Li3VRuO5 (P-1)

The starting structure is that of Li3FeIrO5 (P-1), with Fe replaced by V, and Ir replaced by Ru.

Method
VASP relaxed the atoms and the lattice in PBE+U, with PBE PAW potentials (Li_sv, O, V_pv, Ru_pv), a 520 eV cutoff, Gaussian smearing of 0.05 eV, U = 3.25 eV on V d and 5×4×4 k-points along the computed cell's own vectors. r2SCAN was run once at that geometry, with no U, from the same starting spins. The spins are collinear and spin–orbit coupling is left out, so no moment has an orbital part. An atom's moment is the part within a sphere round it, so the atoms' moments needn't add up to the cell's. In a test, such moments on V to Ni lay typically 0.2 to 0.4 μB from measured ordered moments. In a test, a search of spin orders like the one below ended with antiparallel spins for three in four known antiferromagnets, and with parallel ones for seven in eight ferromagnets.

Computing times, on virtual CPUs of a shared server
Method | k-points | Work | Runs | Total CPU time
PBE+U (VASP) | 5×4×4 | 1 cell of 20 atoms, relaxed | 9 | 4.3 h
r2SCAN (VASP) | 5×4×4 | 1 cell of 20 atoms, fixed geometry | 1 | 63 min
A total includes any relaxation, mostly from another method's geometry, and further runs for band edges, spin states, other properties or references, whose cells and meshes can differ.

The PBE+U formation energy is against the pure elements, each relaxed by the same method but with no U on V. It includes the fitted corrections of Wang et al. (2021) that the Materials Project uses: −0.687 eV for each O and −1.700 eV for each V. In a test on known compounds, such values lay typically 0.05 eV per atom from measured enthalpies, and over 0.18 in one case of ten. It doesn't show whether the crystal is stable against other compounds.

Structure
The crystal is triclinic, P-1 (No. 2), with a = 5.242 Å, b = 5.968 Å, c = 6.588 Å, α = 105.5°, β = 96.9°, γ = 108.2°. These and the sites are of the conventional cell, and the computed one has 20 atoms.

Element | Site | Position | Spin moment in PBE+U (μB) | Spin moment in r2SCAN (μB)
Li | 2i | 0.3737, 0.3061, 0.3098 | 0.00 | 0.00
Li | 2i | 0.7912, 0.0969, 0.0915 | 0.00 | 0.00
Li | 1g | 0, 1/2, 1/2 | 0.00 | 0.00
Li | 1b | 0, 0, 1/2 | 0.00 | 0.00
O | 2i | 0.1087, 0.9390, 0.2041 | −0.06 | −0.06
O | 2i | 0.1159, 0.4760, 0.1974 | −0.01 | 0.00
O | 2i | 0.7046, 0.1589, 0.3953 | −0.07 | −0.06
O | 2i | 0.4918, 0.7430, 0.0241 | −0.01 | −0.01
O | 2i | 0.3108, 0.3405, 0.6111 | −0.07 | −0.06
V | 2i | 0.1950, 0.3885, 0.8883 | 1.86 | 1.64
Ru | 2i | 0.5873, 0.1731, 0.6735 | −0.69 | −0.51

Results
Net spin moment of the 20-atom cell: PBE+U gives 2.00 μB, r2SCAN gives 2.00 μB
Formation energy: PBE+U gives −2.145 eV/atom
Volume: PBE+U gives 9.20 Å³ per atom

In PBE+U the state given has antiparallel spins that don't cancel, and a gap at the computed k-points. Its spins started with sizes of 3 μB on V and 2 μB on Ru. The crystal was first relaxed from a start with parallel spins, and two other patterns of signs were then tried at that geometry. The lower lay 5 meV per atom of Ru or V below the first state, so it was relaxed in its turn and is the one given. The first had parallel spins, with a net moment of 6.00 μB for this cell. So small a difference leaves the true order open. The relaxation kept the symmetry of the atoms and their starting spins. Any distortions of under 0.02 Å were then averaged out.